Relaxed structures: In2Ga3N5

One point defect at a time was put into In2Ga3N5: In-on-Ga antisite (site 3 of 3); Ga-on-In antisite (site 2 of 2); N interstitial. The perfect cell has 30 atoms. Its lattice was held, and the atoms relaxed.

A neutral In-on-Ga antisite (site 3 of 3) in In2Ga3N5 (Cm), 30-atom cell, relaxed in r2SCAN (VASP):
30
Lattice="0 5.7533 0 -4.9825 2.8766 0 -1.6608 0.9589 13.6892" pbc="T T T"
N -5.103 2.946 1.909
N -1.545 2.946 1.909
N -3.324 5.618 1.909
In -3.324 1.919 2.57
Ga -4.985 4.796 2.561
Ga -1.664 4.796 2.561
N -4.984 4.794 4.489
N -1.661 4.795 4.489
N -3.323 1.919 4.671
In -1.634 0.943 5.39
In -3.322 3.87 5.389
In -5.013 6.695 5.389
N -1.651 0.953 7.521
N -3.317 3.848 7.521
N -4.991 6.702 7.521
In -4.974 2.872 8.363
In -1.666 2.872 8.375
In -3.32 5.76 8.375
N -4.979 2.874 10.524
N -1.66 2.875 10.54
N -3.32 5.754 10.54
Ga -3.325 1.92 11.136
Ga -4.981 4.786 11.131
Ga -1.653 4.797 11.131
N -3.337 1.926 13.072
N -4.983 4.777 13.069
N -1.646 4.803 13.069
Ga -1.683 0.972 13.671
Ga -3.3 3.849 13.671
Ga -4.983 6.687 13.671

A neutral In-on-Ga antisite (site 3 of 3) in In2Ga3N5 (Cm), 30-atom cell, relaxed in PBEsol (VASP) (doubtful: it relaxed to a cell whose proportions differ from the given one's by over 8%):
30
Lattice="0 5.7384 0 -4.9696 2.8692 0 -1.6565 0.9564 13.6571" pbc="T T T"
N -5.087 2.937 1.903
N -1.539 2.938 1.904
N -3.313 5.602 1.904
In -3.313 1.913 2.564
Ga -4.97 4.782 2.555
Ga -1.656 4.782 2.555
N -4.97 4.781 4.479
N -1.656 4.783 4.479
N -3.314 1.913 4.66
In -1.628 0.94 5.381
In -3.313 3.86 5.38
In -4.999 6.677 5.38
N -1.648 0.951 7.504
N -3.31 3.838 7.504
N -4.979 6.686 7.504
In -4.962 2.865 8.347
In -1.662 2.865 8.358
In -3.312 5.746 8.358
N -4.968 2.868 10.501
N -1.658 2.868 10.516
N -3.313 5.74 10.516
Ga -3.319 1.916 11.106
Ga -4.97 4.775 11.102
Ga -1.651 4.786 11.102
N -3.328 1.921 13.04
N -4.97 4.766 13.036
N -1.642 4.79 13.036
Ga -1.677 0.968 13.636
Ga -3.292 3.838 13.636
Ga -4.97 6.671 13.636

A neutral Ga-on-In antisite (site 2 of 2) in In2Ga3N5 (Cm), 30-atom cell, relaxed in r2SCAN (VASP):
30
Lattice="0 5.7533 0 -4.9825 2.8766 0 -1.6608 0.9589 13.6892" pbc="T T T"
Ga -1.654 2.873 0.031
Ga -3.319 5.758 0.035
Ga -4.985 8.626 0.035
N -1.65 2.87 1.994
N -3.323 5.767 1.997
N -4.995 8.624 1.997
Ga -3.323 1.94 2.624
Ga -4.965 4.784 2.625
Ga -1.681 4.784 2.624
N -3.324 2.041 4.57
N -4.88 4.735 4.57
N -1.769 4.735 4.57
Ga -3.324 3.837 5.297
In -1.663 0.96 5.358
In -4.985 6.714 5.358
N -3.323 3.836 7.288
N -1.662 0.959 7.497
N -4.984 6.713 7.497
In -4.95 2.897 8.306
In -1.695 2.896 8.306
In -3.323 5.715 8.306
N -4.971 2.881 10.504
N -1.666 2.88 10.504
N -3.32 5.741 10.504
Ga -4.982 4.794 11.134
Ga -1.656 4.794 11.128
Ga -3.319 7.667 11.128
N -4.983 4.794 13.101
N -1.657 4.794 13.091
N -3.32 7.667 13.091

A neutral Ga-on-In antisite (site 2 of 2) in In2Ga3N5 (Cm), 30-atom cell, relaxed in PBEsol (VASP) (doubtful: it relaxed to a cell whose proportions differ from the given one's by over 8%):
30
Lattice="0 5.7384 0 -4.9696 2.8692 0 -1.6565 0.9564 13.6571" pbc="T T T"
Ga -1.652 2.867 0.029
Ga -3.313 5.743 0.033
Ga -0.004 5.736 0.033
N -1.645 2.863 1.989
N -3.313 5.752 1.992
N -4.981 8.601 1.992
Ga -3.313 1.933 2.618
Ga -4.953 4.772 2.618
Ga -1.674 4.772 2.618
N -3.313 2.035 4.56
N -4.865 4.721 4.56
N -1.762 4.721 4.56
In -1.657 0.956 5.348
Ga -3.313 3.826 5.287
In -4.97 6.695 5.348
N -3.313 3.825 7.27
N -1.657 0.956 7.481
N -4.969 6.695 7.481
In -4.935 2.889 8.289
In -1.691 2.889 8.289
In -3.313 5.698 8.289
N -4.961 2.875 10.48
N -1.664 2.874 10.48
N -3.314 5.728 10.48
Ga -4.972 4.783 11.104
Ga -1.654 4.783 11.099
Ga -3.313 7.648 11.099
N -4.972 4.783 13.068
N -1.654 4.783 13.059
N -3.313 7.649 13.059

A neutral N interstitial in In2Ga3N5 (Cm), 30-atom cell, spin-polarized, relaxed in r2SCAN (VASP):
31
Lattice="0 5.7533 0 -4.9825 2.8766 0 -1.6608 0.9589 13.6892" pbc="T T T"
Ga -1.722 2.905 0.045
Ga -0.063 0.05 0.053
Ga -3.403 5.773 0.053
N -5.042 2.916 1.983
N -1.72 2.904 1.967
N -3.391 5.776 1.983
Ga -3.378 1.957 2.565
Ga -5.043 4.823 2.586
Ga -1.729 4.814 2.565
N -3.351 1.974 4.47
N -5.034 4.818 4.493
N -1.73 4.783 4.47
In -1.717 6.701 5.277
In -5.007 6.757 5.277
In -3.392 3.87 5.371
N -1.68 6.619 7.389
N -4.917 6.765 7.389
N -3.384 3.865 7.529
In -1.63 2.852 8.013
In -3.34 5.795 8.391
In -5.034 8.616 8.391
N -6.159 5.467 10.037
N -3.321 5.842 10.562
N -5.064 8.575 10.562
N -2.172 3.165 10.764
Ga -4.83 4.7 11.134
Ga -1.743 4.994 11.251
Ga -3.542 7.633 11.251
N -5.044 4.824 13.07
N -1.725 4.855 13.175
N -3.412 7.686 13.175

A neutral N interstitial in In2Ga3N5 (Cm), 30-atom cell, spin-polarized, relaxed in PBEsol (VASP) (doubtful: it relaxed to a cell whose proportions differ from the given one's by over 8%):
31
Lattice="0 5.7384 0 -4.9696 2.8692 0 -1.6565 0.9564 13.6571" pbc="T T T"
Ga -1.718 2.898 0.046
Ga -0.069 0.052 0.053
Ga -3.398 5.762 0.053
N -5.026 2.906 1.98
N -1.712 2.895 1.966
N -3.379 5.759 1.98
Ga -3.364 1.948 2.561
Ga -5.026 4.808 2.582
Ga -1.718 4.799 2.561
N -3.33 1.958 4.461
N -5.012 4.8 4.486
N -1.71 4.764 4.461
In -4.98 6.734 5.275
In -1.701 6.675 5.275
In -3.37 3.852 5.356
N -1.639 6.571 7.384
N -4.859 6.732 7.384
N -3.335 3.832 7.496
In -1.586 2.822 7.986
In -3.292 5.742 8.382
In -4.968 8.578 8.382
N -6.174 5.471 10.04
N -3.355 5.861 10.541
N -5.103 8.573 10.541
N -2.261 3.212 10.624
Ga -4.842 4.702 11.127
Ga -1.788 4.988 11.222
Ga -3.563 7.653 11.222
N -5.037 4.814 13.054
N -1.728 4.843 13.141
N -3.407 7.673 13.141
